Tetragonal NdAuIn3 from first principles

NdAuIn3 was derived from NdCuGa3 (I4mm) by replacing Ga by In, then replacing Cu by Au.

VASP relaxed the cell in PBEsol, with PBE PAW potentials (In_d, Nd, Au), a 500 eV cutoff, Gaussian smearing of 0.1 eV. That geometry also served for the hybrid HSE06 (our DFT code) and PBEsol+U (our DFT code; an effective U of 6 eV on Nd f (orthogonalised atomic orbitals)).

Computing times, on virtual CPUs of a shared AMD EPYC server
Method | k-points | One run
PBEsol (VASP) | 8×8×8 | not given
PBEsol+U (our DFT code) | 8×8×8 | 4.2 min on 1 CPU
r2SCAN (VASP) | 8×8×8 | not given
mBEEF (VASP) | 8×8×8 | not given
HSE06 (our DFT code) | 7×7×7 | 8.8 min on 8 CPUs
One run is the wall time to compute the 5-atom cell from scratch, at fixed geometry with those k-points, plus any analysis of its bands, orbitals and charges, which differs between methods.

PBEsol: Without U the 4f levels lie too near the Fermi level. HSE06: An open 4f shell can settle in one of several states, which need not be the lowest. PBEsol+U: An open 4f shell can settle in one of several states, which need not be the lowest. HSE06 tends to make a metal's bands too wide and its moments too large, so a GGA is often nearer to measurement. The density of states is a broadened average over interpolated bands, and can be 20% or more from the value at the Fermi level itself. The spins were started parallel, and another order may lie lower.

data_NdAuIn3
_symmetry_space_group_name_H-M 'I4mm'
_symmetry_Int_Tables_number 107
_cell_length_a 4.468
_cell_length_b 4.468
_cell_length_c 12.344
_cell_angle_alpha 90
_cell_angle_beta 90
_cell_angle_gamma 90
loop_
_atom_site_label
_atom_site_fract_x
_atom_site_fract_y
_atom_site_fract_z
Au1 0 0 0.6081
In1 0 0 0.3954
In2 0 0.5 0.2419
Nd1 0 0 0.0064

At 0 K, the machine-learned potential PET-OMat-S finds a vibration that is very soft or unstable.

Property | Method and value
Formation energy (eV/atom) | PBEsol gives −0.461
Spin moment per atom (μB) | PBEsol gives 0.73, HSE06 gives 0.62, PBEsol+U gives 0.21
Volume per atom (Å³) | PBEsol gives 24.64
Density of states at E_F (states/eV per atom) | PBEsol gives 1.26, HSE06 gives 0.22, PBEsol+U gives 0.48

It has no band gap in PBEsol, and the states at the Fermi level are mainly Nd f. It has none in HSE06 either. PBEsol in our DFT code has no result, as it didn't converge within the allowed steps. r2SCAN in our DFT code has no result, as it didn't converge within the allowed steps.